Relaxed structures: TaPd2Zn

Films of TaPd2Zn with (110) faces were cut to different thicknesses. Each has the bulk's composition, and bare surfaces. The in-plane lattice was held at the bulk's, and all atoms relaxed.

TaPd2Zn (P4/mmm), relaxed in PBEsol:
{"group": "P4/mmm", "cell": {"a": 2.815, "c": 7.437}, "sites": [["Pd", "2h", 0.5, 0.5, 0.2662], ["Ta", "1a", 0, 0, 0], ["Zn", "1b", 0, 0, 0.5]]}

The (110) surface of TaPd2Zn (P4/mmm), 4.0 Å film, relaxed in r2SCAN:
8
Lattice="7.4692 0 0 0 4.0044 0 0 0 14.9902" pbc="T T F"
Pd 1.959 0 6.536
Pd 5.51 0 6.536
Zn 3.735 2.002 6.471
Ta 0 2.002 6.582
Ta 0 0 8.408
Zn 3.735 0 8.519
Pd 1.959 2.002 8.454
Pd 5.51 2.002 8.454

The (110) surface of TaPd2Zn (P4/mmm), 4.0 Å film, relaxed in PBEsol:
8
Lattice="7.4373 0 0 0 3.9805 0 0 0 14.9902" pbc="T T F"
Pd 1.941 0 6.548
Pd 5.496 0 6.548
Zn 3.719 1.99 6.477
Ta 0 1.99 6.586
Ta 0 0 8.404
Pd 1.941 1.99 8.443
Pd 5.496 1.99 8.443
Zn 3.719 0 8.514

The (110) surface of TaPd2Zn (P4/mmm), 6.0 Å film, relaxed in r2SCAN:
12
Lattice="7.4692 0 0 0 4.0044 0 0 0 16.9805" pbc="T T F"
Zn 3.735 2.002 6.382
Pd 1.966 0 6.515
Pd 5.503 0 6.515
Ta 0 2.002 6.65
Ta 0 0 8.49
Zn 3.735 0 8.49
Pd 2.025 2.002 8.49
Pd 5.444 2.002 8.49
Ta 0 2.002 10.33
Pd 1.966 0 10.465
Pd 5.503 0 10.465
Zn 3.735 2.002 10.599

The (110) surface of TaPd2Zn (P4/mmm), 6.0 Å film, relaxed in PBEsol:
12
Lattice="7.4373 0 0 0 3.9805 0 0 0 16.9805" pbc="T T F"
Zn 3.719 1.99 6.397
Pd 1.956 0 6.534
Pd 5.481 0 6.534
Ta 0 1.99 6.637
Ta 0 0 8.49
Zn 3.719 0 8.49
Pd 1.991 1.99 8.49
Pd 5.446 1.99 8.49
Ta 0 1.99 10.343
Pd 1.956 0 10.447
Pd 5.481 0 10.447
Zn 3.719 1.99 10.583

The (110) surface of TaPd2Zn (P4/mmm), 8.0 Å film, relaxed in r2SCAN:
16
Lattice="7.4692 0 0 0 4.0044 0 0 0 18.9707" pbc="T T F"
Zn 3.735 2.002 6.368
Pd 1.934 0 6.498
Pd 5.535 0 6.498
Ta 0 2.002 6.666
Zn 3.735 0 8.418
Ta 0 0 8.525
Pd 2.03 2.002 8.468
Pd 5.439 2.002 8.468
Ta 0 2.002 10.446
Pd 2.03 0 10.503
Pd 5.439 0 10.503
Zn 3.735 2.002 10.553
Ta 0 0 12.305
Pd 1.934 2.002 12.473
Pd 5.535 2.002 12.473
Zn 3.735 0 12.603

The (110) surface of TaPd2Zn (P4/mmm), 8.0 Å film, relaxed in PBEsol:
16
Lattice="7.4373 0 0 0 3.9805 0 0 0 18.9707" pbc="T T F"
Zn 3.719 1.99 6.385
Pd 1.926 0 6.523
Pd 5.512 0 6.523
Ta 0 1.99 6.662
Zn 3.719 0 8.434
Ta 0 0 8.528
Pd 2.004 1.99 8.475
Pd 5.434 1.99 8.475
Ta 0 1.99 10.443
Pd 2.004 0 10.496
Pd 5.434 0 10.496
Zn 3.719 1.99 10.537
Ta 0 0 12.309
Pd 1.926 1.99 12.448
Pd 5.512 1.99 12.448
Zn 3.719 0 12.586
